Relaxed structures: Ga2AlAs2Sb

In Ga2AlAs2Sb, every Al atom was replaced by B or In. Each began in the structure of Ga2AlAs2Sb, and the atoms and the lattice relaxed within its symmetry.

Ga2AlAs2Sb (I-4m2), relaxed in optB88-vdW (SIESTA):
{"group": "I-4m2", "cell": {"a": 4.201, "c": 17.75}, "sites": [["Al", "2b", 0, 0, 0.5], ["As", "4f", 0, 0.5, 0.0783], ["Ga", "4e", 0, 0, 0.1587], ["Sb", "2d", 0, 0.5, 0.75]]}

Ga2BAs2Sb (I-4m2), relaxed in PBEsol (VASP):
{"group": "I-4m2", "cell": {"a": 3.87, "c": 16.929}, "sites": [["As", "4f", 0, 0.5, 0.0648], ["B", "2b", 0, 0, 0.5], ["Ga", "4e", 0, 0, 0.1513], ["Sb", "2d", 0, 0.5, 0.75]]}

Ga2BAs2Sb (I-4m2), relaxed in optB88-vdW (SIESTA):
{"group": "I-4m2", "cell": {"a": 3.955, "c": 17.307}, "sites": [["As", "4f", 0, 0.5, 0.0654], ["B", "2b", 0, 0, 0.5], ["Ga", "4e", 0, 0, 0.1518], ["Sb", "2d", 0, 0.5, 0.75]]}

Ga2InAs2Sb (I-4m2), relaxed in optB88-vdW (SIESTA):
{"group": "I-4m2", "cell": {"a": 4.299, "c": 18.31}, "sites": [["As", "4f", 0, 0.5, 0.0874], ["Ga", "4e", 0, 0, 0.163], ["In", "2b", 0, 0, 0.5], ["Sb", "2d", 0, 0.5, 0.75]]}
